CoNiGeSi (P4mm)

This crystal was derived from PtNiGeSi (Pmm2; itself made from NiSi by substitution) by replacing Pt by Co.

We optimised the atoms and lattice with plane-wave PBEsol in VASP, keeping the symmetry. For comparison we relaxed it with the machine-learned potential SevenNet-0.

Computing times, on virtual CPUs of a shared server
Method | k-points | One run
PBEsol (VASP) | 12×12×8 | not given
rSCAN (GPAW) | 12×12×8 | 2.7 min on 2 CPUs
SevenNet-0 | n/a | under 1 s on 1 CPU
One run is the wall time to compute the 4-atom cell from scratch, at fixed geometry with those k-points, plus any analysis of its bands, orbitals and charges, which differs between methods.

The density of states is a broadened average over interpolated bands, and can be 20% or more from the value at the Fermi level itself. The orbitals' densities at the program's own Fermi level add up to more than the PBEsol density of states. Two such values in three are over 10% too low, and some by half. The properties listed below are for a state with no moment on Co or Ni. The Fermi velocity is from interpolated bands, which at times puts it 10 to 20% too low.

The crystal is tetragonal (P4mm). Its primitive cell in extended XYZ format, in Å:
4
Lattice="3.1503 0 0 0 3.1503 0 0 0 4.7715" pbc="T T T"
Si 0 0 0.802
Ni 0 0 3.132
Ge 1.575 1.575 4.006
Co 1.575 1.575 1.603

Property | PBEsol | SevenNet-0
Formation energy (eV/atom) | −0.378 | −0.330
Volume per atom (Å³) | 11.84 | 12.29
Density of states at E_F (states/eV per atom) | 0.49 | n/a
Highest phonon at Γ (cm⁻¹) | 374 | 390
Mean Fermi velocity (10⁵ m/s) | 3.4 | n/a

It has no band gap in PBEsol, and the states at the Fermi level are mainly Co d.

At 0 K, PBEsol finds no imaginary vibration at the zone centre, though SevenNet-0 finds almost no stiffness against one strain.